Computed properties of Rb2HfBr6 (Fm-3m)

This crystal was modelled from Rb2HfCl6 (Fm-3m) by replacing Cl by Br.

The geometry is from HSE06 (VASP, 520 eV cutoff) under symmetry constraints. Values from r2SCAN (VASP) and the machine-learned potential PET-MAD-S 1.6 follow a separate relaxation.

Computing times, on virtual CPUs of a shared Intel Xeon server
Method | k-points | One run
HSE06 (VASP) | 3×3×3 | not given
r2SCAN (VASP) | 4×4×4 | not given
rSCAN (GPAW) | 4×4×4 | 5.1 min on 2 CPUs
mBEEF (VASP) | 4×4×4 | not given
DD-r2SCANH (VASP) | 3×3×3 | not given
HSE06+BSE (VASP) | 4×4×4 | not given
PET-MAD-S 1.6 | n/a | under 1 s on 1 CPU
One run is the wall time to compute the 9-atom cell from scratch, at fixed geometry with those k-points, plus any analysis of its bands, orbitals and charges, which differs between methods. One run of DD-r2SCANH (VASP) leaves out the run for its permittivity. Semilocal runs correct the energies, forces and stresses of HSE06 (VASP) for a coarse k-mesh, and a single run's time leaves them out. The time of a method with +BSE in its name includes its semilocal bands and screening, but not the run whose gap it borrows.

The formation energy's elemental references include the Br2 molecule. The HSE06 k-mesh is coarse, which can put its gap about 0.05 eV off.

The crystal is cubic (Fm-3m). Its primitive cell in JSON:
{"lattice_angstrom": [[0.0, 5.4456, 5.4456], [5.4456, 0.0, 5.4456], [5.4456, 5.4456, 0.0]], "species": ["Br", "Br", "Br", "Br", "Br", "Br", "Rb", "Rb", "Hf"], "fractional": [[0.7609, 0.2391, 0.2391], [0.2391, 0.7609, 0.7609], [0.2391, 0.7609, 0.2391], [0.7609, 0.2391, 0.7609], [0.2391, 0.2391, 0.7609], [0.7609, 0.7609, 0.2391], [0.25, 0.25, 0.25], [0.75, 0.75, 0.75], [0.0, 0.0, 0.0]]}

Property | Method and value
Band gap (eV) | HSE06 gives 4.42, r2SCAN gives 3.60
Formation energy (eV/atom) | HSE06 gives −1.855, r2SCAN gives −2.003, PET-MAD-S 1.6 gives −1.996
Volume per atom (Å³) | HSE06 gives 35.89, r2SCAN gives 34.37, PET-MAD-S 1.6 gives 34.07
Bulk modulus (GPa) | PET-MAD-S 1.6 gives 13
Shear modulus (GPa) | PET-MAD-S 1.6 gives 7

In HSE06 the valence edge is mainly Br p; the conduction edge is mainly Hf d. The hybrid DD-r2SCANH in the program VASP disagrees on the band gap, giving 5.85 eV. Excitons were added by the Bethe-Salpeter equation (HSE06+BSE, in VASP), on PBEsol bands moved rigidly to the gap of HSE06. In tests, such excitons' binding energies lay up to 35% above those of published calculations. The ions are held still. In a polar crystal their screening weakens the real binding, at times severalfold if it is well under 1 eV. The equation's k-mesh and limited bands can put its refractive index 5% off, or 10% near the absorption edge. HSE06's gap is often 1 to 3 eV too narrow in a wide-gap crystal, and about 1 eV in a thin film, which puts the excitons too low by as much, and an index up to 15% too high. In HSE06+BSE, the lowest direct exciton's binding energy is 1.47 eV, the lowest bright exciton's energy is 3.42 eV and the mean refractive index at 589 nm is 2.03. The binding energy counts from the smallest direct gap, and that exciton is dark or weak.

At 0 K, PBEsol in the program VASP finds a vibration that is very soft or unstable.